Relaxed structures: TaNbN2

A uniaxial stress strained TaNbN2 along [0001]. Positive strain is tensile. The atoms and the rest of the lattice relaxed, so that the only stress is the imposed one.

TaNbN2 (P-6), +1% uniaxial strain along [0001], relaxed in PBEsol (GPAW):
{"group": "P-6", "cell": {"a": 5.173, "c": 5.838}, "sites": [["N", "6l", 0.0009, 0.3927, 0.2493], ["Nb", "1d", "1/3", "2/3", 0.5], ["Nb", "1e", "2/3", "1/3", 0], ["Nb", "1f", "2/3", "1/3", 0.5], ["Ta", "1c", "1/3", "2/3", 0], ["Ta", "2g", 0, 0, 0.2486]]}

TaNbN2 (P-6), +2% uniaxial strain along [0001], relaxed in PBEsol (GPAW):
{"group": "P-6", "cell": {"a": 5.162, "c": 5.896}, "sites": [["N", "6l", 0.001, 0.3931, 0.2493], ["Nb", "1d", "1/3", "2/3", 0.5], ["Nb", "1e", "2/3", "1/3", 0], ["Nb", "1f", "2/3", "1/3", 0.5], ["Ta", "1c", "1/3", "2/3", 0], ["Ta", "2g", 0, 0, 0.2486]]}

TaNbN2 (P-6), +3% uniaxial strain along [0001], relaxed in PBEsol (GPAW):
{"group": "P-6", "cell": {"a": 5.15, "c": 5.953}, "sites": [["N", "6l", 0.001, 0.3935, 0.2493], ["Nb", "1d", "1/3", "2/3", 0.5], ["Nb", "1e", "2/3", "1/3", 0], ["Nb", "1f", "2/3", "1/3", 0.5], ["Ta", "1c", "1/3", "2/3", 0], ["Ta", "2g", 0, 0, 0.2485]]}

TaNbN2 (P-6), +3% uniaxial strain along [0001], other dimensions held, relaxed in PBEsol (GPAW):
{"group": "P-6", "cell": {"a": 5.185, "c": 5.953}, "sites": [["N", "6l", 0.0011, 0.3924, 0.2492], ["Nb", "1d", "1/3", "2/3", 0.5], ["Nb", "1e", "2/3", "1/3", 0], ["Nb", "1f", "2/3", "1/3", 0.5], ["Ta", "1c", "1/3", "2/3", 0], ["Ta", "2g", 0, 0, 0.2484]]}
